Relaxed structures: CaNi3Al2

Hydrostatic pressure was applied to CaNi3Al2. The atoms and the lattice relaxed at each pressure.

CaNi3Al2 (P6/mmm), relaxed in r2SCAN (our DFT code):
{"group": "P6/mmm", "cell": {"a": 5.239, "c": 3.757}, "sites": [["Al", "2c", "1/3", "2/3", 0], ["Ca", "1a", 0, 0, 0], ["Ni", "3g", 0, 0.5, 0.5]]}

CaNi3Al2 (P6/mmm), relaxed in vdW-DF3-opt1 (Quantum ESPRESSO):
{"group": "P6/mmm", "cell": {"a": 5.209, "c": 3.757}, "sites": [["Al", "2c", "1/3", "2/3", 0], ["Ca", "1a", 0, 0, 0], ["Ni", "3g", 0, 0.5, 0.5]]}

CaNi3Al2 (P6/mmm), relaxed in LAK (VASP):
{"group": "P6/mmm", "cell": {"a": 5.31, "c": 3.789}, "sites": [["Al", "2c", "1/3", "2/3", 0], ["Ca", "1a", 0, 0, 0], ["Ni", "3g", 0, 0.5, 0.5]]}

CaNi3Al2 (P6/mmm), at 2 GPa, relaxed in r2SCAN (our DFT code):
{"group": "P6/mmm", "cell": {"a": 5.204, "c": 3.744}, "sites": [["Al", "2c", "1/3", "2/3", 0], ["Ca", "1a", 0, 0, 0], ["Ni", "3g", 0, 0.5, 0.5]]}

CaNi3Al2 (P6/mmm), at 2 GPa, relaxed in PBEsol (VASP):
{"group": "P6/mmm", "cell": {"a": 5.173, "c": 3.75}, "sites": [["Al", "2c", "1/3", "2/3", 0], ["Ca", "1a", 0, 0, 0], ["Ni", "3g", 0, 0.5, 0.5]]}

CaNi3Al2 (P6/mmm), at 2 GPa, relaxed in LDA (our DFT code):
{"group": "P6/mmm", "cell": {"a": 5.107, "c": 3.706}, "sites": [["Al", "2c", "1/3", "2/3", 0], ["Ca", "1a", 0, 0, 0], ["Ni", "3g", 0, 0.5, 0.5]]}

CaNi3Al2 (P6/mmm), at 2 GPa, relaxed in vdW-DF3-opt1 (Quantum ESPRESSO):
{"group": "P6/mmm", "cell": {"a": 5.174, "c": 3.744}, "sites": [["Al", "2c", "1/3", "2/3", 0], ["Ca", "1a", 0, 0, 0], ["Ni", "3g", 0, 0.5, 0.5]]}

CaNi3Al2 (P6/mmm), at 2 GPa, relaxed in LAK (VASP):
{"group": "P6/mmm", "cell": {"a": 5.265, "c": 3.779}, "sites": [["Al", "2c", "1/3", "2/3", 0], ["Ca", "1a", 0, 0, 0], ["Ni", "3g", 0, 0.5, 0.5]]}

CaNi3Al2 (P6/mmm), at 2 GPa, relaxed in HSE06 (our DFT code):
{"group": "P6/mmm", "cell": {"a": 5.258, "c": 3.692}, "sites": [["Al", "2c", "1/3", "2/3", 0], ["Ca", "1a", 0, 0, 0], ["Ni", "3g", 0, 0.5, 0.5]]}

CaNi3Al2 (P6/mmm), at 4 GPa, relaxed in r2SCAN (our DFT code):
{"group": "P6/mmm", "cell": {"a": 5.172, "c": 3.731}, "sites": [["Al", "2c", "1/3", "2/3", 0], ["Ca", "1a", 0, 0, 0], ["Ni", "3g", 0, 0.5, 0.5]]}

CaNi3Al2 (P6/mmm), at 4 GPa, relaxed in PBEsol (VASP):
{"group": "P6/mmm", "cell": {"a": 5.141, "c": 3.737}, "sites": [["Al", "2c", "1/3", "2/3", 0], ["Ca", "1a", 0, 0, 0], ["Ni", "3g", 0, 0.5, 0.5]]}

CaNi3Al2 (P6/mmm), at 4 GPa, relaxed in LDA (our DFT code):
{"group": "P6/mmm", "cell": {"a": 5.078, "c": 3.694}, "sites": [["Al", "2c", "1/3", "2/3", 0], ["Ca", "1a", 0, 0, 0], ["Ni", "3g", 0, 0.5, 0.5]]}

CaNi3Al2 (P6/mmm), at 4 GPa, relaxed in vdW-DF3-opt1 (Quantum ESPRESSO):
{"group": "P6/mmm", "cell": {"a": 5.142, "c": 3.732}, "sites": [["Al", "2c", "1/3", "2/3", 0], ["Ca", "1a", 0, 0, 0], ["Ni", "3g", 0, 0.5, 0.5]]}

CaNi3Al2 (P6/mmm), at 4 GPa, relaxed in LAK (VASP):
{"group": "P6/mmm", "cell": {"a": 5.231, "c": 3.766}, "sites": [["Al", "2c", "1/3", "2/3", 0], ["Ca", "1a", 0, 0, 0], ["Ni", "3g", 0, 0.5, 0.5]]}

CaNi3Al2 (P6/mmm), at 4 GPa, relaxed in HSE06 (our DFT code):
{"group": "P6/mmm", "cell": {"a": 5.225, "c": 3.678}, "sites": [["Al", "2c", "1/3", "2/3", 0], ["Ca", "1a", 0, 0, 0], ["Ni", "3g", 0, 0.5, 0.5]]}

CaNi3Al2 (P6/mmm), at 8 GPa, relaxed in r2SCAN (our DFT code):
{"group": "P6/mmm", "cell": {"a": 5.115, "c": 3.707}, "sites": [["Al", "2c", "1/3", "2/3", 0], ["Ca", "1a", 0, 0, 0], ["Ni", "3g", 0, 0.5, 0.5]]}

CaNi3Al2 (P6/mmm), at 8 GPa, relaxed in PBEsol (VASP):
{"group": "P6/mmm", "cell": {"a": 5.083, "c": 3.714}, "sites": [["Al", "2c", "1/3", "2/3", 0], ["Ca", "1a", 0, 0, 0], ["Ni", "3g", 0, 0.5, 0.5]]}

CaNi3Al2 (P6/mmm), at 8 GPa, relaxed in LDA (our DFT code):
{"group": "P6/mmm", "cell": {"a": 5.025, "c": 3.673}, "sites": [["Al", "2c", "1/3", "2/3", 0], ["Ca", "1a", 0, 0, 0], ["Ni", "3g", 0, 0.5, 0.5]]}

CaNi3Al2 (P6/mmm), at 8 GPa, relaxed in vdW-DF3-opt1 (Quantum ESPRESSO):
{"group": "P6/mmm", "cell": {"a": 5.084, "c": 3.709}, "sites": [["Al", "2c", "1/3", "2/3", 0], ["Ca", "1a", 0, 0, 0], ["Ni", "3g", 0, 0.5, 0.5]]}

CaNi3Al2 (P6/mmm), at 8 GPa, relaxed in LAK (VASP):
{"group": "P6/mmm", "cell": {"a": 5.173, "c": 3.742}, "sites": [["Al", "2c", "1/3", "2/3", 0], ["Ca", "1a", 0, 0, 0], ["Ni", "3g", 0, 0.5, 0.5]]}

CaNi3Al2 (P6/mmm), at 8 GPa, relaxed in HSE06 (our DFT code):
{"group": "P6/mmm", "cell": {"a": 5.165, "c": 3.653}, "sites": [["Al", "2c", "1/3", "2/3", 0], ["Ca", "1a", 0, 0, 0], ["Ni", "3g", 0, 0.5, 0.5]]}
